Relaxed structures: TiZrN2

Biaxial strain was applied to TiZrN2 in the (10-10) plane. Positive strain is tensile. The atoms and the rest of the lattice relaxed, so that the only stress is the imposed one.

TiZrN2 (P-6m2), relaxed in LDA (VASP):
{"group": "P-6m2", "cell": {"a": 3.027, "c": 5.226}, "sites": [["N", "2h", "1/3", "2/3", 0.2636], ["Ti", "1f", "2/3", "1/3", 0.5], ["Zr", "1a", 0, 0, 0]]}

TiZrN2 (P-6m2), +1% biaxial strain in the (10-10) plane, relaxed in LDA (VASP):
{"group": "Amm2", "cell": {"a": 5.279, "b": 3.058, "c": 5.214}, "sites": [["N", "4c", 0.2635, 0, 0.6663], ["Ti", "2b", 0.5, 0, 0.334], ["Zr", "2a", 0, 0, 0.0002]]}

TiZrN2 (P-6m2), +2% biaxial strain in the (10-10) plane, relaxed in LDA (VASP):
{"group": "Amm2", "cell": {"a": 5.331, "b": 3.088, "c": 5.185}, "sites": [["N", "4c", 0.2634, 0, 0.6659], ["Ti", "2b", 0.5, 0, 0.3346], ["Zr", "2a", 0, 0, 0.0002]]}

TiZrN2 (P-6m2), +3% biaxial strain in the (10-10) plane, relaxed in LDA (VASP):
{"group": "Amm2", "cell": {"a": 5.383, "b": 3.118, "c": 5.158}, "sites": [["N", "4c", 0.2633, 0, 0.6656], ["Ti", "2b", 0.5, 0, 0.3355], ["Zr", "2a", 0, 0, 0]]}

TiZrN2 (P-6m2), +3% biaxial strain in the (10-10) plane, other dimensions held, relaxed in LDA (VASP):
{"group": "Amm2", "cell": {"a": 5.383, "b": 3.118, "c": 5.243}, "sites": [["N", "4c", 0.2627, 0, 0.6659], ["Ti", "2b", 0.5, 0, 0.3352], ["Zr", "2a", 0, 0, 0.9997]]}
